Orthorhombic TaAu2 from first principles

This crystal was built from TaPd2 (Immm) by replacing Pd by Au.

Structure relaxed by r2SCAN in our DFT code. Also run on that structure: PBEsol+SOC (VASP). Relaxed separately: the hybrid HSE06 (our DFT code) and PBEsol (our DFT code).

Computing times, on virtual CPUs of a shared AMD EPYC server
Method | k-points | One run
r2SCAN (our DFT code) | 14×14×14 | 84 s on 1 CPU
r2SCAN (VASP) | 14×14×14 | not given
PBEsol (our DFT code) | 14×14×14 | 40 s on 1 CPU
PBEsol+SOC (VASP) | 14×14×14 | not given
LAK (VASP) | 14×14×14 | not given
HSE06 (our DFT code) | 11×11×11 | 34 s on 6 CPUs
RPA@PBEsol (VASP) | n/a | not given
One run is the wall time to compute the 3-atom cell from scratch, at fixed geometry with those k-points, plus any analysis of its bands, orbitals and charges, which differs between methods. The RPA's time for a cell covers about twenty starts of its program, on the primitive cell and several k-meshes, which count as one run.

The Fermi velocity is from interpolated bands, which at times puts it 10 to 20% too low. HSE06 tends to make a metal's bands too wide and its moments too large, so a GGA is often nearer to measurement. The density of states is a broadened average over interpolated bands, and can be 20% or more from the value at the Fermi level itself.

Property | Method and value
Formation energy (eV/atom) | r2SCAN gives −0.054, HSE06 gives −0.048, PBEsol gives −0.106
Volume per atom (Å³) | r2SCAN gives 17.14, HSE06 gives 17.09, PBEsol gives 16.81
Bulk modulus (GPa) | r2SCAN gives 206, HSE06 gives 207, PBEsol gives 215
Density of states at E_F (states/eV per atom) | r2SCAN gives 0.36, HSE06 gives 0.24, PBEsol gives 0.43, PBEsol+SOC gives 0.46
Shear modulus (GPa) | r2SCAN gives 65, HSE06 gives 75, PBEsol gives 70
Debye temperature from elasticity (K) | r2SCAN gives 244, HSE06 gives 260, PBEsol gives 251
Highest phonon at Γ (cm⁻¹) | HSE06 gives 159, PBEsol gives 159
Mean Fermi velocity (10⁵ m/s) | r2SCAN gives 5.1, HSE06 gives 6.7, PBEsol gives 4.6

It has no band gap in r2SCAN. It has none in HSE06 either. The force field EAM disagrees on the highest TO phonon at Γ, giving 101 cm⁻¹.

At 0 K, PBEsol finds no imaginary vibration at the zone centre, though the machine-learned potential PET-OMat-S finds it unstable, with imaginary vibration in a supercell of 48 atoms (down to 44i cm⁻¹). The RPA's numerical error is about 5 meV per atom in a crystal with a clear gap and 15 in one without (40 in a magnetic metal), or at times three times that, so it doesn't resolve smaller differences. In RPA@PBEsol (VASP), at the r2SCAN geometry and so with some strain energy, this crystal's formation energy from the elements is −0.080 eV/atom.

The crystal is orthorhombic, Immm (No. 71), with a = 2.936 Å, b = 4.148 Å, c = 8.444 Å. Its sites are Au 4i (0, 0, 0.335); Ta 2a (0, 0, 0).